Computed properties of SrNi2ZnF8 (Cmmm)

The starting structure is a calculated one from the Alexandria database (agm004910454).

Method
The geometry is from HSE06 (our DFT code, 420 eV cutoff) under symmetry constraints. Values from r2SCAN (our DFT code) and the machine-learned potential PET-OMat-S follow a separate relaxation.

Computing times, on virtual CPUs of a shared AMD EPYC server
Method | k-points | One run
HSE06 (our DFT code) | 5×5×4 | 59 s on 4 CPUs
r2SCAN (our DFT code) | 5×5×4 | 64 s on 1 CPU
r2SCAN+rVV10 (our DFT code) | 5×5×4 | 36 s on 1 CPU
HSEsol (our DFT code) | 3×3×3 | 36 s on 2 CPUs
PET-OMat-S | n/a | under 1 s on 1 CPU
PBEsol+DMFT (w2dynamics) | 8×8×6 | not given
One run is the wall time to compute the 12-atom cell from scratch, at fixed geometry with those k-points, plus any analysis of its bands, orbitals and charges, which differs between methods. Semilocal runs correct the energies, forces and stresses of HSEsol (our DFT code) for a coarse k-mesh, and a single run's time leaves them out. DMFT's k-points and times are for primitive cells, which can have fewer atoms, and one run covers its bands and all the iterations of its loop.

Bulk SrNi2ZnF8 was computed with parallel spins. At its relaxed geometry under PBEsol, the lower of two antiparallel starts ends within 15 meV per magnetic atom, so the true order is left open.

Structure
data_SrNi2ZnF8
_symmetry_space_group_name_H-M 'Cmmm'
_symmetry_Int_Tables_number 65
_cell_length_a 6.828
_cell_length_b 7.084
_cell_length_c 6.566
_cell_angle_alpha 90
_cell_angle_beta 90
_cell_angle_gamma 90
loop_
_atom_site_label
_atom_site_fract_x
_atom_site_fract_y
_atom_site_fract_z
F1 0 0.3319 0
F2 0 0.3081 0.5
F3 0.2095 0 0.2839
Ni1 0 0.5 0.2644
Zn1 0 0 0.5
Sr1 0 0 0

Properties
Property | HSE06 | r2SCAN | PET-OMat-S
Band gap (eV) | 5.88 | 3.01 | n/a
Formation energy (eV/atom) | −2.813 | −2.746 | n/a
Spin moment per atom (μB) | 0.33 | 0.33 | n/a
Volume per atom (Å³) | 13.23 | 13.01 | 13.59
Bulk modulus (GPa) | n/a | n/a | 85
Shear modulus (GPa) | n/a | n/a | 30

Local-orbital WC in the program SIESTA disagrees on the band gap, giving 1.09 eV. PBEsol in our DFT code disagrees on the band gap, giving 1.09 eV. PBEsol in the program GPAW has no result, as it failed a test of convergence. Dynamical mean-field theory (PBEsol+DMFT in w2dynamics; U = 8.9 eV and J = 0.93 eV on Ni d; a static U of 12 eV on F p) describes the paramagnet at 600 K. Such results depend on U and J, and a gap is typically 0.6 eV off. The paramagnet is an insulator, whose states are 44% Ni d just below the gap and 88% just above. It has a gap of about 6.9 eV and unscreened d moments of up to 1.9 μB.

Stability
At 0 K, PBEsol in our DFT code finds no imaginary vibration at the zone centre, though PET-OMat-S finds a vibration that is very soft or unstable.